Trigonal Mg4Ni5Ga6 from first principles

The starting structure is that of Mg4Pt5Sn6 (R3m), with Pt replaced by Ni, and Sn replaced by Ga.

VASP relaxed the atoms and the lattice in PBE, with PBE PAW potentials (Mg, Ni_pv, Ga_d), a 520 eV cutoff, Gaussian smearing of 0.1 eV and 7×7×7 k-points along the computed cell's own vectors. The spins are collinear and spin–orbit coupling is left out, so no moment has an orbital part. An atom's moment is the part within a sphere round it, so the atoms' moments needn't add up to the cell's.

Computing times, on virtual CPUs of a shared Intel Xeon server
Method | k-points | Work | Runs | Total CPU time
PBE (VASP) | 7×7×7 | 1 cell of 15 atoms, relaxed | 5 | 6.1 h
A total includes any relaxation, mostly from another method's geometry, and further runs for band edges, spin states, other properties or references, whose cells and meshes can differ.

The PBE formation energy is against the pure elements, each relaxed by the same method, and has no fitted corrections. In a test on known compounds, such values lay typically 0.05 eV per atom from measured enthalpies, and over 0.18 in one case of ten. It doesn't show whether the crystal is stable against other compounds.

Property | Method and value
Net spin moment of the 15-atom cell | PBE gives 0.00 μB
Formation energy | PBE gives −0.207 eV/atom
Volume | PBE gives 16.53 Å³ per atom

In PBE the state given has no atom with a moment of 0.1 μB or more, and no gap or one of under 0.1 eV. Its spins started with sizes of 1.5 μB on Ni. The crystal was first relaxed from a start with parallel spins, and two other patterns of signs were then tried at that geometry. Both ended with much the same moments as the first. An order that wasn't tried may lie lower. The relaxation kept the symmetry of the atoms and their starting spins. Any distortions of under 0.02 Å were then averaged out.

The crystal is trigonal (R3m). Its 15-atom cell in POSCAR format:
Mg4Ni5Ga6
1.0
2.0553 3.5599 0
-2.0553 3.5599 0
0 -2.3733 16.9464
Mg Ni Ga
4 5 6
Direct
0.3014 0.3014 0.9042
0.9007 0.9007 0.702
0.4999 0.4999 0.4998
0.1 0.1 0.2999
0.9508 0.9508 0.8523
0.5499 0.5499 0.6498
0.1497 0.1497 0.449
0.7469 0.7469 0.2406
0.3521 0.3521 0.0563
0.4001 0.4001 0.2003
0.1999 0.1999 0.5997
0.799 0.799 0.3971
0.0008 0.0008 0.0023
0.6003 0.6003 0.801
0.6986 0.6986 0.0959

Spin moments in μB, in the same order of atoms:
PBE: 0.00 0.00 0.00 0.00 0.00 0.00 0.00 0.00 0.00 0.00 0.00 0.00 0.00 0.00 0.00